Relaxed structures: Pd8Si2Bi

In Pd8Si2Bi, every Si atom was replaced by Ga, Ge, Sn or Pb. Each began in the structure of Pd8Si2Bi, and the atoms and the lattice relaxed within its symmetry.

Pd8Si2Bi (C2/m), relaxed in PBEsol:
{"group": "C2/m", "cell": {"a": 14.86, "b": 3.826, "c": 6.372, "beta": 111.53}, "sites": [["Bi", "2a", 0, 0, 0], ["Pd", "4i", 0.0389, 0.5, 0.734], ["Pd", "4i", 0.0975, 0, 0.4795], ["Pd", "4i", 0.1789, 0, 0.9508], ["Pd", "4i", 0.1974, 0.5, 0.311], ["Si", "4i", 0.1923, 0.5, 0.6886]]}

Pd8Ga2Bi (C2/m), relaxed in PBEsol:
{"group": "C2/m", "cell": {"a": 14.09, "b": 3.998, "c": 6.401, "beta": 109.64}, "sites": [["Bi", "2a", 0, 0, 0], ["Ga", "4i", 0.2071, 0.5, 0.6704], ["Pd", "4i", 0.037, 0.5, 0.7295], ["Pd", "4i", 0.1001, 0, 0.4792], ["Pd", "4i", 0.1709, 0.5, 0.2565], ["Pd", "4i", 0.1791, 0, 0.9352]]}

Pd8Ge2Bi (C2/m), relaxed in PBEsol:
{"group": "C2/m", "cell": {"a": 14.6, "b": 3.939, "c": 6.445, "beta": 111.42}, "sites": [["Bi", "2a", 0, 0, 0], ["Ge", "4i", 0.1948, 0.5, 0.6828], ["Pd", "4i", 0.0347, 0.5, 0.7345], ["Pd", "4i", 0.097, 0, 0.4776], ["Pd", "4i", 0.1774, 0, 0.9439], ["Pd", "4i", 0.1868, 0.5, 0.2893]]}

Pd8Sn2Bi (C2/m), relaxed in PBEsol:
{"group": "C2/m", "cell": {"a": 14.556, "b": 4.083, "c": 6.421, "beta": 107.64}, "sites": [["Bi", "2a", 0, 0, 0], ["Pd", "4i", 0.0343, 0.5, 0.7301], ["Pd", "4i", 0.093, 0, 0.466], ["Pd", "4i", 0.1602, 0.5, 0.2303], ["Pd", "4i", 0.176, 0, 0.9265], ["Sn", "4i", 0.2071, 0.5, 0.6669]]}

Pd8Pb2Bi (C2/m), relaxed in PBEsol:
{"group": "C2/m", "cell": {"a": 14.886, "b": 4.127, "c": 6.434, "beta": 108.17}, "sites": [["Bi", "2a", 0, 0, 0], ["Pb", "4i", 0.2084, 0.5, 0.6606], ["Pd", "4i", 0.0355, 0.5, 0.7319], ["Pd", "4i", 0.0867, 0, 0.4591], ["Pd", "4i", 0.1513, 0.5, 0.2075], ["Pd", "4i", 0.1745, 0, 0.9208]]}

Pd8Ga2Bi (C2/m), held on the lattice of Pd8Si2Bi, relaxed in r2SCAN:
{"group": "C2/m", "cell": {"a": 15.115, "b": 3.836, "c": 6.382, "beta": 111.17}, "sites": [["Bi", "2a", 0, 0, 0], ["Ga", "4i", 0.1987, 0.5, 0.6811], ["Pd", "4i", 0.0385, 0.5, 0.734], ["Pd", "4i", 0.0958, 0, 0.4715], ["Pd", "4i", 0.1762, 0, 0.9378], ["Pd", "4i", 0.1852, 0.5, 0.2787]]}

Pd8Ga2Bi (C2/m), held on the lattice of Pd8Si2Bi, relaxed in PBEsol:
{"group": "C2/m", "cell": {"a": 14.861, "b": 3.826, "c": 6.372, "beta": 111.53}, "sites": [["Bi", "2a", 0, 0, 0], ["Ga", "4i", 0.2027, 0.5, 0.6743], ["Pd", "4i", 0.0395, 0.5, 0.7321], ["Pd", "4i", 0.096, 0, 0.4718], ["Pd", "4i", 0.1768, 0.5, 0.2627], ["Pd", "4i", 0.1775, 0, 0.9335]]}
